Relaxed structures: TiPdSi2

Hydrostatic pressure was applied to TiPdSi2. The atoms and the lattice relaxed at each pressure.

TiPdSi2 (P21/m), at 3 GPa, relaxed in PBEsol (VASP):
{"group": "P2_1/m", "cell": {"a": 4.847, "b": 3.508, "c": 6.786, "beta": 93.19}, "sites": [["Pd", "2e", 0.1201, 0.75, 0.1676], ["Si", "2e", 0.1351, 0.25, 0.4369], ["Si", "2e", 0.3512, 0.25, 0.9594], ["Ti", "2e", 0.3765, 0.75, 0.6795]]}

TiPdSi2 (P21/m), at 6 GPa, relaxed in PBEsol (VASP):
{"group": "P2_1/m", "cell": {"a": 4.827, "b": 3.501, "c": 6.703, "beta": 92.97}, "sites": [["Pd", "2e", 0.1196, 0.75, 0.1684], ["Si", "2e", 0.1354, 0.25, 0.4378], ["Si", "2e", 0.3515, 0.25, 0.9596], ["Ti", "2e", 0.3762, 0.75, 0.6787]]}

TiPdSi2 (P21/m), at 9 GPa, relaxed in PBEsol (VASP):
{"group": "P2_1/m", "cell": {"a": 4.808, "b": 3.501, "c": 6.616, "beta": 92.7}, "sites": [["Pd", "2e", 0.119, 0.75, 0.1693], ["Si", "2e", 0.1358, 0.25, 0.4389], ["Si", "2e", 0.352, 0.25, 0.96], ["Ti", "2e", 0.3758, 0.75, 0.6777]]}
